Relaxed structures: ScAlN2

Films of ScAlN2 with (110) faces were cut to different thicknesses. Each has the bulk's composition, and bare surfaces. Indices refer to the conventional cell of the ordered crystal (P4/mmm). On the cubic axes of the simpler crystal in which Al and Sc aren't told apart, (110) is of the type {100}. The in-plane lattice was held at the bulk's, and all atoms relaxed.

ScAlN2 (P4/mmm), relaxed in r2SCAN+D3(BJ)-ATM:
{"group": "P4/mmm", "cell": {"a": 3.037, "c": 4.308}, "sites": [["Al", "1a", 0, 0, 0], ["N", "1b", 0, 0, 0.5], ["N", "1c", 0.5, 0.5, 0], ["Sc", "1d", 0.5, 0.5, 0.5]]}

The (110) surface of ScAlN2 (P4/mmm), 6.4 Å film, relaxed in r2SCAN:
12
Lattice="4.3186 0 0 0 4.3059 0 0 0 17.29" pbc="T T F"
Sc 2.159 0 6.443
N 2.159 2.153 6.455
N 0 0 6.646
Al 0 2.153 6.697
Al 0 0 8.645
N 2.159 0 8.645
N 0 2.153 8.645
Sc 2.159 2.153 8.645
N 0 0 10.644
Al 0 2.153 10.593
Sc 2.159 0 10.847
N 2.159 2.153 10.835

The (110) surface of ScAlN2 (P4/mmm), 6.4 Å film, relaxed in r2SCAN+D3(BJ)-ATM:
12
Lattice="4.3081 0 0 0 4.2956 0 0 0 17.29" pbc="T T F"
Sc 2.154 0 6.443
N 2.154 2.148 6.457
N 0 0 6.647
Al 0 2.148 6.698
Al 0 0 8.645
N 2.154 0 8.645
N 0 2.148 8.645
Sc 2.154 2.148 8.645
N 0 0 10.643
Al 0 2.148 10.592
Sc 2.154 0 10.847
N 2.154 2.148 10.833

The (110) surface of ScAlN2 (P4/mmm), 10.7 Å film, relaxed in r2SCAN:
20
Lattice="4.3186 0 0 0 4.3059 0 0 0 21.5801" pbc="T T F"
Sc 2.159 0 6.431
N 2.159 2.153 6.454
N 0 0 6.675
Al 0 2.153 6.73
N 2.159 0 8.623
Sc 2.159 2.153 8.643
Al 0 0 8.669
N 0 2.153 8.702
N 0 0 10.79
Sc 2.159 0 10.79
Al 0 2.153 10.79
N 2.159 2.153 10.79
Al 0 0 12.911
N 0 2.153 12.879
Sc 2.159 2.153 12.937
N 2.159 0 12.957
N 0 0 14.905
Al 0 2.153 14.85
Sc 2.159 0 15.149
N 2.159 2.153 15.126

The (110) surface of ScAlN2 (P4/mmm), 10.7 Å film, relaxed in r2SCAN+D3(BJ)-ATM:
20
Lattice="4.3081 0 0 0 4.2956 0 0 0 21.5801" pbc="T T F"
Sc 2.154 0 6.437
N 2.154 2.148 6.461
N 0 0 6.682
Al 0 2.148 6.737
N 2.154 0 8.628
Sc 2.154 2.148 8.648
Al 0 0 8.676
N 0 2.148 8.707
N 0 0 10.79
Sc 2.154 0 10.79
Al 0 2.148 10.79
N 2.154 2.148 10.79
Al 0 0 12.904
N 0 2.148 12.873
Sc 2.154 2.148 12.933
N 2.154 0 12.952
Al 0 2.148 14.843
N 0 0 14.898
Sc 2.154 0 15.143
N 2.154 2.148 15.119

The (110) surface of ScAlN2 (P4/mmm), 15.0 Å film, relaxed in r2SCAN:
28
Lattice="4.3186 0 0 0 4.3059 0 0 0 25.8701" pbc="T T F"
Sc 2.159 0 6.424
N 2.159 2.153 6.448
N 0 0 6.67
Al 0 2.153 6.725
N 2.159 0 8.615
Sc 2.159 2.153 8.637
Al 0 0 8.663
N 0 2.153 8.698
N 0 0 10.801
Sc 2.159 0 10.778
Al 0 2.153 10.802
N 2.159 2.153 10.784
Al 0 0 12.935
N 2.159 0 12.935
N 0 2.153 12.935
Sc 2.159 2.153 12.935
N 0 0 15.069
Sc 2.159 0 15.092
Al 0 2.153 15.069
N 2.159 2.153 15.086
Al 0 0 17.207
N 0 2.153 17.172
Sc 2.159 2.153 17.233
N 2.159 0 17.255
Al 0 2.153 19.145
N 0 0 19.2
Sc 2.159 0 19.446
N 2.159 2.153 19.422

The (110) surface of ScAlN2 (P4/mmm), 15.0 Å film, relaxed in PBEsol:
28
Lattice="4.3097 0 0 0 4.29 0 0 0 25.8701" pbc="T T F"
Sc 2.155 0 6.45
N 2.155 2.145 6.475
N 0 0 6.682
Al 0 2.145 6.74
N 2.155 0 8.629
Al 0 0 8.684
N 0 2.145 8.717
Sc 2.155 2.145 8.651
N 0 0 10.811
Sc 2.155 0 10.785
Al 0 2.145 10.812
N 2.155 2.145 10.792
Al 0 0 12.935
N 2.155 0 12.935
N 0 2.145 12.935
Sc 2.155 2.145 12.935
N 0 0 15.059
Sc 2.155 0 15.085
Al 0 2.145 15.058
N 2.155 2.145 15.078
Al 0 0 17.186
N 2.155 0 17.241
N 0 2.145 17.154
Sc 2.155 2.145 17.219
Al 0 2.145 19.13
N 0 0 19.189
Sc 2.155 0 19.421
N 2.155 2.145 19.395

The (110) surface of ScAlN2 (P4/mmm), 15.0 Å film, relaxed in r2SCAN+D3(BJ)-ATM:
28
Lattice="4.3081 0 0 0 4.2956 0 0 0 25.8701" pbc="T T F"
Sc 2.154 0 6.434
N 2.154 2.148 6.459
N 0 0 6.683
Al 0 2.148 6.737
N 2.154 0 8.625
Sc 2.154 2.148 8.648
Al 0 0 8.675
N 0 2.148 8.709
N 0 0 10.807
Sc 2.154 0 10.783
Al 0 2.148 10.808
N 2.154 2.148 10.79
Al 0 0 12.935
N 2.154 0 12.935
N 0 2.148 12.935
Sc 2.154 2.148 12.935
N 0 0 15.063
Sc 2.154 0 15.087
Al 0 2.148 15.063
N 2.154 2.148 15.081
Al 0 0 17.195
N 2.154 0 17.245
N 0 2.148 17.161
Sc 2.154 2.148 17.223
Al 0 2.148 19.133
N 0 0 19.188
Sc 2.154 0 19.436
N 2.154 2.148 19.411

The (110) surface of ScAlN2 (P4/mmm), 19.3 Å film, relaxed in r2SCAN:
36
Lattice="4.3186 0 0 0 4.3059 0 0 0 30.1602" pbc="T T F"
Sc 2.159 0 6.415
N 2.159 2.153 6.44
N 0 0 6.663
Al 0 2.153 6.717
N 2.159 0 8.607
Sc 2.159 2.153 8.63
Al 0 0 8.655
N 0 2.153 8.691
N 0 0 10.795
Sc 2.159 0 10.769
Al 0 2.153 10.795
N 2.159 2.153 10.777
Al 0 0 12.926
N 2.159 0 12.926
N 0 2.153 12.93
Sc 2.159 2.153 12.929
N 0 0 15.08
Sc 2.159 0 15.08
Al 0 2.153 15.08
N 2.159 2.153 15.08
Al 0 0 17.234
N 2.159 0 17.234
N 0 2.153 17.231
Sc 2.159 2.153 17.231
N 0 0 19.365
Sc 2.159 0 19.391
Al 0 2.153 19.365
N 2.159 2.153 19.384
Al 0 0 21.505
N 0 2.153 21.469
Sc 2.159 2.153 21.53
N 2.159 0 21.553
Al 0 2.153 23.443
N 0 0 23.497
Sc 2.159 0 23.745
N 2.159 2.153 23.72

The (110) surface of ScAlN2 (P4/mmm), 19.3 Å film, relaxed in PBEsol:
36
Lattice="4.3097 0 0 0 4.29 0 0 0 30.1602" pbc="T T F"
Sc 2.155 0 6.45
N 2.155 2.145 6.476
N 0 0 6.682
Al 0 2.145 6.741
N 2.155 0 8.63
Al 0 0 8.684
N 0 2.145 8.718
Sc 2.155 2.145 8.652
N 0 0 10.814
Sc 2.155 0 10.784
Al 0 2.145 10.815
N 2.155 2.145 10.793
Al 0 0 12.936
N 2.155 0 12.934
N 0 2.145 12.939
Sc 2.155 2.145 12.937
N 0 0 15.08
Sc 2.155 0 15.08
Al 0 2.145 15.08
N 2.155 2.145 15.08
Al 0 0 17.224
N 2.155 0 17.226
N 0 2.145 17.221
Sc 2.155 2.145 17.223
N 0 0 19.346
Al 0 2.145 19.346
Sc 2.155 0 19.376
N 2.155 2.145 19.367
N 0 2.145 21.442
Al 0 0 21.476
N 2.155 0 21.53
Sc 2.155 2.145 21.508
Al 0 2.145 23.419
N 0 0 23.478
Sc 2.155 0 23.711
N 2.155 2.145 23.684

The (110) surface of ScAlN2 (P4/mmm), 19.3 Å film, relaxed in r2SCAN+D3(BJ)-ATM:
36
Lattice="4.3081 0 0 0 4.2956 0 0 0 30.1602" pbc="T T F"
Sc 2.154 0 6.43
N 2.154 2.148 6.455
N 0 0 6.679
Al 0 2.148 6.733
N 2.154 0 8.621
Sc 2.154 2.148 8.644
Al 0 0 8.671
N 0 2.148 8.705
N 0 0 10.805
Sc 2.154 0 10.778
Al 0 2.148 10.805
N 2.154 2.148 10.786
Al 0 0 12.931
N 2.154 0 12.931
N 0 2.148 12.934
Sc 2.154 2.148 12.933
N 0 0 15.08
Sc 2.154 0 15.08
Al 0 2.148 15.08
N 2.154 2.148 15.08
Al 0 0 17.229
N 2.154 0 17.23
N 0 2.148 17.226
Sc 2.154 2.148 17.227
N 0 0 19.355
Sc 2.154 0 19.382
Al 0 2.148 19.355
N 2.154 2.148 19.374
Al 0 0 21.489
N 2.154 0 21.539
N 0 2.148 21.455
Sc 2.154 2.148 21.517
Al 0 2.148 23.427
N 0 0 23.482
Sc 2.154 0 23.73
N 2.154 2.148 23.705
